Relaxed structures: YWO4

In YWO4, one Y atom in 4 was replaced by Ti, Ba or Hf. All runs used one cell of 24 atoms, in which the atoms and the lattice relaxed.

YWO4 (C2/c), relaxed in r2SCAN+D3(BJ)-ATM:
{"group": "C2/c", "cell": {"a": 6.748, "b": 10.96, "c": 5.03, "beta": 129.19}, "sites": [["O", "8f", 0.1263, 0.207, 0.1227], ["O", "8f", 0.2434, 0.0287, 0.7185], ["W", "4e", 0, 0.0925, 0.25], ["Y", "4e", 0, 0.367, 0.75]]}

YWO4 (C2/c), relaxed in HSE06:
{"group": "C2/c", "cell": {"a": 6.729, "b": 10.976, "c": 5.011, "beta": 128.8}, "sites": [["O", "8f", 0.1237, 0.2056, 0.1196], ["O", "8f", 0.243, 0.028, 0.7193], ["W", "4e", 0, 0.0913, 0.25], ["Y", "4e", 0, 0.3665, 0.75]]}

Ti substituting for Y in YWO4 (C2/c), 1 in 4, spin-polarized, relaxed in r2SCAN:
24
Lattice="0.1826 -5.4621 3.8139 0.1826 5.4621 3.8139 -6.7939 0 0.0142" pbc="T T T"
O -0.274 -1.692 1.56
O -3.302 1.074 1.837
Y -4.977 -2.554 1.91
W -4.985 2.55 1.918
O 0.061 1.119 2.036
O -2.914 -1.676 2.409
O -5.172 -0.73 3.428
O -1.896 4.627 3.419
O -1.49 -3.656 3.695
O -4.916 1.853 3.695
Y 0.183 -5.451 3.814
W -3.214 -5.059 3.821
Ti -3.214 -0.156 3.821
W 0.183 0.414 3.814
O -4.939 -3.656 3.946
O -1.513 1.853 3.947
O -1.256 -0.73 4.214
O -4.533 4.627 4.223
O -3.515 -1.676 5.233
O -6.49 1.119 5.606
Y -1.452 -2.554 5.732
W -1.443 2.55 5.723
O -3.127 1.074 5.805
O -6.154 -1.692 6.082

Ti substituting for Y in YWO4 (C2/c), 1 in 4, spin-polarized, relaxed in PBEsol:
24
Lattice="0.1886 -5.4187 3.8211 0.1886 5.4187 3.8211 -6.7401 0 0.001" pbc="T T T"
O -0.28 -1.663 1.56
O -3.249 1.092 1.845
Y -4.933 -2.527 1.888
W -4.953 2.494 1.906
O 0.076 1.138 2.029
O -2.87 -1.665 2.454
O -5.156 -0.747 3.418
O -1.899 4.607 3.413
O -1.437 -3.64 3.721
O -4.888 1.841 3.699
Y 0.189 -5.415 3.821
W -3.181 -4.958 3.822
Ti -3.181 -0.268 3.822
W 0.189 0.425 3.821
O -4.926 -3.64 3.922
O -1.475 1.841 3.945
O -1.207 -0.747 4.226
O -4.464 4.607 4.23
O -3.493 -1.665 5.19
O -6.438 1.138 5.615
W -1.41 2.494 5.737
Y -1.43 -2.527 5.756
O -3.113 1.092 5.799
O -6.083 -1.663 6.084

Ti substituting for Y in YWO4 (C2/c), 1 in 4, spin-polarized, relaxed in r2SCAN+D3(BJ)-ATM:
24
Lattice="0.1793 -5.4414 3.8075 0.1793 5.4414 3.8075 -6.7807 0 0.0195" pbc="T T T"
O -0.277 -1.682 1.555
O -3.295 1.07 1.839
Y -4.97 -2.546 1.913
W -4.973 2.542 1.921
O 0.059 1.116 2.033
O -2.912 -1.663 2.407
O -5.164 -0.731 3.424
O -1.894 4.603 3.417
O -1.491 -3.643 3.691
O -4.895 1.836 3.695
Y 0.179 -5.428 3.807
W -3.211 -5.043 3.817
Ti -3.211 -0.13 3.817
W 0.179 0.406 3.807
O -4.931 -3.643 3.944
O -1.527 1.836 3.94
O -1.258 -0.731 4.21
O -4.528 4.603 4.217
O -3.51 -1.663 5.228
O -6.481 1.116 5.602
Y -1.452 -2.546 5.722
W -1.449 2.542 5.714
O -3.127 1.07 5.796
O -6.146 -1.682 6.079

Ti substituting for Y in YWO4 (C2/c), 1 in 4, spin-polarized, relaxed in HSE06:
24
Lattice="0.1883 -5.4708 3.8003 0.1883 5.4708 3.8003 -6.802 0 0.0044" pbc="T T T"
O -0.262 -1.702 1.568
O -3.305 1.068 1.828
Y -4.984 -2.547 1.897
W -4.998 2.546 1.902
O 0.074 1.116 2.026
O -2.934 -1.714 2.387
O -5.161 -0.705 3.422
O -1.888 4.649 3.417
O -1.49 -3.663 3.681
O -4.952 1.876 3.675
W -3.213 -5.059 3.802
Ti -3.213 -0.188 3.802
W 0.188 0.435 3.8
Y 0.188 5.468 3.8
O -4.936 -3.663 3.924
O -1.473 1.876 3.93
O -1.265 -0.705 4.183
O -4.537 4.649 4.188
O -3.491 -1.714 5.218
O -6.499 1.116 5.579
Y -1.442 -2.547 5.708
W -1.427 2.546 5.703
O -3.121 1.068 5.777
O -6.164 -1.702 6.037

Ba substituting for Y in YWO4 (C2/c), 1 in 4, relaxed in r2SCAN:
24
Lattice="0.1846 -5.5663 3.7882 0.1846 5.5663 3.7882 -7.2908 0 0.0481" pbc="T T T"
O -5.254 -0.733 0.57
O -3.56 1.387 1.392
O -0.387 -1.852 1.519
O -3.212 -1.676 1.766
Y -5.563 -2.642 1.946
W -5.238 2.656 1.884
O -0.299 0.938 2.089
O -5.816 -0.87 3.39
O -1.22 -3.542 3.547
O -5.419 1.829 3.549
Y 0.185 -5.546 3.788
Ba -3.461 0.092 3.812
W 0.185 0.329 3.788
W -3.461 5.55 3.812
O -5.701 -3.542 4.078
O -1.503 1.829 4.076
O -1.106 -0.87 4.235
O -6.623 0.938 5.535
Y -1.358 -2.642 5.678
W -1.684 2.656 5.74
O -3.71 -1.676 5.858
O -6.535 -1.852 6.106
O -3.361 1.387 6.233
O -1.668 -0.733 7.055

Ba substituting for Y in YWO4 (C2/c), 1 in 4, relaxed in PBEsol (doubtful: this method may have relaxed the cell to another structure than the given one):
24
Lattice="0.2524 -5.552 3.9173 0.2524 5.552 3.9173 -6.9586 0 -0.097" pbc="T T T"
O -0.3 -1.79 1.522
O -3.339 1.288 1.646
W -5.096 2.513 1.83
Y -5.169 -2.58 1.862
O -2.938 -1.819 2.105
O -0.007 1.097 2.103
O -5.516 -0.848 3.291
O -1.894 4.794 3.397
O -5.132 1.877 3.641
O -1.299 -3.69 3.757
W -3.227 -5.127 3.869
Ba -3.227 0.021 3.869
W 0.252 0.43 3.917
Y 0.252 5.535 3.917
O -5.154 -3.69 3.981
O -1.322 1.877 4.096
O -4.56 4.794 4.341
O -0.938 -0.848 4.447
O -3.515 -1.819 5.633
O -6.447 1.097 5.634
Y -1.285 -2.58 5.875
W -1.358 2.513 5.908
O -3.115 1.288 6.092
O -6.153 -1.79 6.216

Ba substituting for Y in YWO4 (C2/c), 1 in 4, relaxed in r2SCAN+D3(BJ)-ATM:
24
Lattice="0.1795 -5.5443 3.7784 0.1795 5.5443 3.7784 -7.2782 0 0.0572" pbc="T T T"
O -5.247 -0.728 0.581
O -3.549 1.389 1.397
O -0.381 -1.842 1.515
O -3.202 -1.657 1.754
Y -5.542 -2.637 1.946
W -5.238 2.65 1.888
O -0.301 0.933 2.085
O -5.804 -0.877 3.397
O -1.222 -3.534 3.541
O -5.413 1.819 3.548
Y 0.179 -5.525 3.778
Ba -3.46 0.091 3.807
W 0.179 0.319 3.778
W -3.46 5.529 3.807
O -5.697 -3.534 4.073
O -1.507 1.819 4.066
O -1.115 -0.877 4.217
O -6.618 0.933 5.529
Y -1.378 -2.637 5.668
W -1.682 2.65 5.726
O -3.717 -1.657 5.86
O -6.539 -1.842 6.099
O -3.37 1.389 6.217
O -1.672 -0.728 7.033

Ba substituting for Y in YWO4 (C2/c), 1 in 4, relaxed in HSE06:
24
Lattice="0.1849 -5.5989 3.7744 0.1849 5.5989 3.7744 -7.262 0 0.0458" pbc="T T T"
O -5.235 -0.728 0.586
O -3.573 1.428 1.406
O -0.401 -1.887 1.518
O -3.187 -1.698 1.78
Y -5.55 -2.655 1.939
W -5.198 2.659 1.875
O -0.304 0.935 2.084
O -5.796 -0.861 3.373
O -1.223 -3.554 3.535
O -5.395 1.831 3.527
Y 0.185 -5.585 3.774
Ba -3.446 0.099 3.797
W 0.185 0.326 3.774
W -3.446 5.584 3.797
O -5.67 -3.554 4.06
O -1.497 1.831 4.067
O -1.097 -0.861 4.221
O -6.589 0.935 5.51
Y -1.343 -2.655 5.655
W -1.694 2.659 5.719
O -3.705 -1.698 5.814
O -6.491 -1.887 6.076
O -3.319 1.428 6.189
O -1.657 -0.728 7.009

Hf substituting for Y in YWO4 (C2/c), 1 in 4, relaxed in r2SCAN:
24
Lattice="0.1719 -5.4133 3.881 0.1719 5.4133 3.881 -6.7198 0 0.0299" pbc="T T T"
O -0.318 -1.678 1.468
O -3.173 1.042 1.874
Y -4.914 -2.513 1.967
W -4.966 2.483 1.99
O 0.044 1.155 2.057
O -2.87 -1.654 2.511
O -1.919 4.596 3.441
O -5.189 -0.742 3.462
O -1.519 -3.634 3.751
O -4.697 1.712 3.796
Y 0.172 -5.373 3.881
W -3.188 -4.975 3.896
Hf -3.188 -0.04 3.896
W 0.172 0.505 3.881
O -4.857 -3.634 4.041
O -1.679 1.712 3.996
O -1.187 -0.742 4.33
O -4.457 4.596 4.351
O -3.506 -1.654 5.281
O -6.42 1.155 5.735
Y -1.462 -2.513 5.825
W -1.41 2.483 5.802
O -3.203 1.042 5.918
O -6.058 -1.678 6.324

Hf substituting for Y in YWO4 (C2/c), 1 in 4, relaxed in PBEsol:
24
Lattice="0.1752 -5.3708 3.8857 0.1752 5.3708 3.8857 -6.6725 0 0.0221" pbc="T T T"
O -0.313 -1.667 1.473
O -3.164 1.064 1.876
Y -4.874 -2.483 1.966
O 0.04 1.153 2.043
W -4.938 2.425 1.995
O -2.828 -1.641 2.503
O -5.156 -0.743 3.443
O -1.901 4.559 3.432
O -1.494 -3.599 3.763
O -4.645 1.69 3.806
Y 0.175 -5.342 3.886
W -3.161 -4.915 3.897
Hf -3.161 -0.063 3.897
W 0.175 0.518 3.886
O -4.828 -3.599 4.031
O -1.677 1.69 3.988
O -1.166 -0.743 4.35
O -4.421 4.559 4.361
O -3.494 -1.641 5.291
Y -1.448 -2.483 5.828
O -6.362 1.153 5.75
W -1.384 2.425 5.798
O -3.158 1.064 5.918
O -6.01 -1.667 6.321

Hf substituting for Y in YWO4 (C2/c), 1 in 4, relaxed in r2SCAN+D3(BJ)-ATM:
24
Lattice="0.1696 -5.4007 3.8752 0.1696 5.4007 3.8752 -6.704 0 0.0332" pbc="T T T"
O -0.317 -1.673 1.463
O -3.165 1.04 1.876
Y -4.905 -2.508 1.964
W -4.953 2.479 1.987
O 0.042 1.152 2.052
O -2.865 -1.646 2.511
O -1.917 4.583 3.439
O -5.181 -0.746 3.459
O -1.516 -3.626 3.751
O -4.69 1.707 3.792
Y 0.17 -5.36 3.875
W -3.182 -4.96 3.892
Hf -3.182 -0.037 3.892
W 0.17 0.503 3.875
O -4.849 -3.626 4.033
O -1.675 1.707 3.991
O -1.183 -0.746 4.325
O -4.448 4.583 4.345
O -3.5 -1.646 5.273
O -6.407 1.152 5.731
Y -1.46 -2.508 5.82
W -1.412 2.479 5.796
O -3.199 1.04 5.908
O -6.048 -1.673 6.321

Hf substituting for Y in YWO4 (C2/c), 1 in 4, relaxed in HSE06:
24
Lattice="0.181 -5.4284 3.8919 0.181 5.4284 3.8919 -6.6521 0 0.0113" pbc="T T T"
O -0.328 -1.709 1.428
Y -4.87 -2.524 1.946
O -3.128 1.027 1.889
W -4.881 2.5 1.958
O 0.056 1.121 2.063
O -2.852 -1.661 2.547
O -1.909 4.639 3.421
O -5.134 -0.727 3.46
O -1.503 -3.654 3.791
O -4.683 1.724 3.803
Y 0.181 -5.391 3.892
W -3.145 -4.963 3.898
Hf -3.145 -0.006 3.898
W 0.181 0.517 3.892
O -4.787 -3.654 4.004
O -1.607 1.724 3.992
O -1.156 -0.727 4.335
O -4.381 4.639 4.374
O -3.438 -1.661 5.248
O -6.346 1.121 5.732
Y -1.421 -2.524 5.849
W -1.41 2.5 5.837
O -3.162 1.027 5.906
O -5.962 -1.709 6.367
